Relaxed structures: WMoGeSi3

One point defect at a time was put into WMoGeSi3: Si vacancy (next to 1 Ge, 4 Mo, 4 Si and 1 W); W-on-Ge antisite; W-on-Mo antisite. The perfect cell has 24 atoms. Its lattice was held, and the atoms relaxed.

A neutral Si vacancy (next to 1 Ge, 4 Mo, 4 Si and 1 W) in WMoGeSi3 (P4mm), 24-atom cell, relaxed in PBEsol (VASP):
{"group": "I4mm", "cell": {"a": 6.447, "c": 15.839}, "sites": [["Ge", "2a", 0, 0, 0.333], ["Ge", "2a", 0, 0, 0.8209], ["Ge", "4b", 0, 0.5, 0.332], ["Mo", "8c", 0.2436, 0.2436, 0.2485], ["Si", "2a", 0, 0, 0.1633], ["Si", "4b", 0, 0.5, 0.1664], ["Si", "8c", 0.2399, 0.2399, 0.5863], ["Si", "8c", 0.2461, 0.2461, 0.9198], ["W", "2a", 0, 0, 0.001], ["W", "2a", 0, 0, 0.4978], ["W", "4b", 0, 0.5, 0.0014]]}

A neutral W-on-Ge antisite in WMoGeSi3 (P4mm), 24-atom cell, relaxed in PBEsol (VASP):
{"group": "I4mm", "cell": {"a": 6.447, "c": 15.839}, "sites": [["Ge", "2a", 0, 0, 0.8321], ["Ge", "4b", 0, 0.5, 0.3332], ["Mo", "8c", 0.2487, 0.2487, 0.7462], ["Si", "2a", 0, 0, 0.1669], ["Si", "2a", 0, 0, 0.6648], ["Si", "4b", 0, 0.5, 0.1648], ["Si", "8c", 0.2492, 0.2492, 0.4207], ["Si", "8c", 0.2494, 0.2494, 0.0833], ["W", "2a", 0, 0, 0.0012], ["W", "2a", 0, 0, 0.3331], ["W", "2a", 0, 0, 0.4999], ["W", "4b", 0, 0.5, 0.0027]]}

A neutral W-on-Mo antisite in WMoGeSi3 (P4mm), 24-atom cell, relaxed in PBEsol (VASP):
{"group": "I4mm", "cell": {"a": 6.447, "c": 15.839}, "sites": [["Ge", "8c", 0.2496, 0.2496, 0.5817], ["Mo", "2a", 0, 0, 0.497], ["Mo", "4b", 0, 0.5, 0.497], ["Si", "2a", 0, 0, 0.1705], ["Si", "2a", 0, 0, 0.3334], ["Si", "2a", 0, 0, 0.6708], ["Si", "2a", 0, 0, 0.8334], ["Si", "4b", 0, 0.5, 0.1707], ["Si", "4b", 0, 0.5, 0.3335], ["Si", "8c", 0.2498, 0.2498, 0.4159], ["W", "2a", 0, 0, 0.9969], ["W", "8c", 0.25, 0.25, 0.2512]]}
